Relaxed structures: HfPd2Si2

One point defect at a time was put into HfPd2Si2: Si-on-Pd antisite; Hf vacancy; Pd-on-Hf antisite. The perfect cell has 25 atoms. Its lattice was held, and the atoms relaxed.

A neutral Si-on-Pd antisite in HfPd2Si2 (I4/mmm), 25-atom cell, relaxed in r2SCAN (VASP):
{"group": "I-4", "cell": {"a": 8.735, "c": 10.219}, "sites": [["Hf", "2a", 0, 0, 0], ["Hf", "8g", 0.0979, 0.6963, 0.5006], ["Pd", "2d", 0, 0.5, 0.75], ["Pd", "8g", 0.0949, 0.1948, 0.754], ["Pd", "8g", 0.0965, 0.2175, 0.2552], ["Si", "2c", 0, 0.5, 0.25], ["Si", "4e", 0, 0, 0.3897], ["Si", "8g", 0.0986, 0.7065, 0.1024], ["Si", "8g", 0.1066, 0.7001, 0.8832]]}

A neutral Si-on-Pd antisite in HfPd2Si2 (I4/mmm), 25-atom cell, relaxed in PBEsol (VASP):
{"group": "I-4", "cell": {"a": 8.691, "c": 10.182}, "sites": [["Hf", "2a", 0, 0, 0], ["Hf", "8g", 0.0984, 0.6964, 0.5006], ["Pd", "2d", 0, 0.5, 0.75], ["Pd", "8g", 0.0957, 0.1946, 0.7537], ["Pd", "8g", 0.0971, 0.2163, 0.2558], ["Si", "2c", 0, 0.5, 0.25], ["Si", "4e", 0, 0, 0.3894], ["Si", "8g", 0.0981, 0.7069, 0.1023], ["Si", "8g", 0.1066, 0.7004, 0.8824]]}

A neutral Hf vacancy in HfPd2Si2 (I4/mmm), 25-atom cell, relaxed in r2SCAN (VASP):
{"group": "I4/m", "cell": {"a": 8.735, "c": 10.219}, "sites": [["Hf", "8h", 0.1077, 0.6989, 0.5], ["Pd", "4d", 0, 0.5, 0.25], ["Pd", "16i", 0.1006, 0.2019, 0.2535], ["Si", "4e", 0, 0, 0.3899], ["Si", "16i", 0.0974, 0.7025, 0.1097]]}

A neutral Hf vacancy in HfPd2Si2 (I4/mmm), 25-atom cell, relaxed in PBEsol (VASP):
{"group": "I4/m", "cell": {"a": 8.691, "c": 10.182}, "sites": [["Hf", "8h", 0.1065, 0.6994, 0.5], ["Pd", "4d", 0, 0.5, 0.25], ["Pd", "16i", 0.1008, 0.2021, 0.2542], ["Si", "4e", 0, 0, 0.3897], ["Si", "16i", 0.0967, 0.7035, 0.1101]]}

A neutral Pd-on-Hf antisite in HfPd2Si2 (I4/mmm), 25-atom cell, relaxed in r2SCAN (VASP):
25
Lattice="5.8599 1.9533 5.1094 1.9533 -5.8599 -5.1094 -1.9533 5.8599 -5.1094" pbc="T T T"
Pd -0.039 1.956 -7.749
Pd 1.912 -0.008 -7.561
Hf 1.866 -2.015 -5.111
Hf 1.901 1.963 -5.111
Si 3.9 -3.87 -3.973
Si 3.849 -0.009 -3.997
Si -0.03 3.858 -3.97
Si 3.848 3.928 -3.994
Pd 1.912 -0.008 -2.661
Pd 5.806 -0.011 -2.631
Pd 1.909 3.913 -2.614
Pd 3.862 -1.947 -2.499
Pd -0.039 1.956 -2.473
Pd 3.851 1.958 -2.55
Si 1.924 -2.002 -1.142
Si 5.801 -1.932 -1.119
Si 1.947 1.989 -1.14
Si 5.8 1.951 -1.127
Si 1.895 5.851 -1.116
Pd 0.908 -0.01 -0.002
Hf 3.93 0.055 -0.002
Hf 3.862 3.88 -0.002
Si 5.8 1.951 1.124
Pd 3.851 1.958 2.547
Pd 5.806 -0.011 2.627

A neutral Pd-on-Hf antisite in HfPd2Si2 (I4/mmm), 25-atom cell, relaxed in PBEsol (VASP):
25
Lattice="5.83 1.9433 5.0908 1.9433 -5.83 -5.0908 -1.9433 5.83 -5.0908" pbc="T T T"
Pd -0.035 1.947 -7.702
Pd 1.91 -0.007 -7.553
Hf 1.861 -1.999 -5.092
Hf 1.883 1.95 -5.092
Si 3.877 -3.868 -3.957
Si 3.84 0.001 -3.977
Si -0.025 3.856 -3.953
Si 3.833 3.9 -3.973
Pd 1.91 -0.007 -2.631
Pd 5.782 -0.012 -2.604
Pd 3.836 1.949 -2.551
Pd 1.904 3.891 -2.576
Pd 3.848 -1.939 -2.518
Pd -0.035 1.947 -2.483
Si 1.918 -1.974 -1.141
Si 5.777 -1.93 -1.121
Si 5.775 1.939 -1.127
Si 1.934 1.962 -1.137
Si 1.897 5.831 -1.117
Pd 0.821 -0.006 -0.002
Hf 3.89 0.046 -0.002
Hf 3.85 3.863 -0.002
Si 5.775 1.939 1.124
Pd 3.836 1.949 2.547
Pd 5.782 -0.012 2.601
